Tetragonal MnAgIn2S4 from first principles

This crystal was built from MnAgIn2Se4 (I-42m) by replacing Se by S.

GPAW relaxed the cell in PBEsol, with GPAW's PBE PAW data sets, plane waves to 550 eV, Gaussian smearing of 0.1 eV. A copy was also relaxed with the machine-learned potential MACE-MPA-0.

Computing times, on virtual CPUs of a shared Intel Xeon server
Method | k-points | One run
PBEsol (GPAW) | 8×8×8 | 2.4 min on 8 CPUs
r2SCAN (VASP) | 8×8×8 | not given
v2-sregTM (VASP) | 8×8×8 | not given
HSE06 (VASP) | 4×4×4 | not given
MACE-MPA-0 | n/a | under 1 s on 1 CPU
PBEsol+DMFT (w2dynamics) | 6×6×6 | not given
One run is the wall time to compute the 8-atom cell from scratch, at fixed geometry with those k-points, plus any analysis of its bands, orbitals and charges, which differs between methods. DMFT's k-points and times are for primitive cells, which can have fewer atoms, and one run covers its bands and all the iterations of its loop.

The formation energy's elemental references include antiferromagnetic fcc Mn and the S8 molecule. The density of states is a broadened average over interpolated bands, and can be 20% or more from the value at the Fermi level itself. The spins were started parallel, and another order may lie lower. The k-mesh alone can make changes of about 3% in the density of states, so its trend here is hardly resolved.

Property | PBEsol | MACE-MPA-0
Formation energy (eV/atom) | −0.402 | −0.458
Spin moment per atom (μB) | 0.52 | n/a
Volume per atom (Å³) | 23.47 | 24.96
Bulk modulus (GPa) | n/a | 47
Density of states within 0.4 eV of E_F (states/eV per atom) | 0.31 | n/a

It has no band gap in PBEsol, and the states at the Fermi level are mainly Mn d, In s and S p. Dynamical mean-field theory (PBEsol+DMFT in w2dynamics; U = 6 eV and J = 0.76 eV on Mn d; a static U of 3 eV on S p) describes the paramagnet at 600 K. Such results depend on U and J, and some true Mott insulators stay metals. The paramagnet is a metal whose carriers scatter strongly off the large moments of Mn, so no mass enhancement is given. It has unscreened d moments of up to 4.1 μB.

At 0 K, MACE-MPA-0 finds no imaginary vibration in a supercell of 64 atoms.

The crystal is tetragonal (I-42m). Its primitive cell in fractional coordinates:
a, b, c = 6.95, 6.95, 6.95 Å; α, β, γ = 130.87°, 130.87°, 72.02°
Mn 0.5 0.5 0
S 0.1475 0.6202 0
S 0.3798 0.3798 0.5273
S 0.6202 0.1475 0
S 0.8525 0.8525 0.4727
Ag 0 0 0
In 0.25 0.75 0.5
In 0.75 0.25 0.5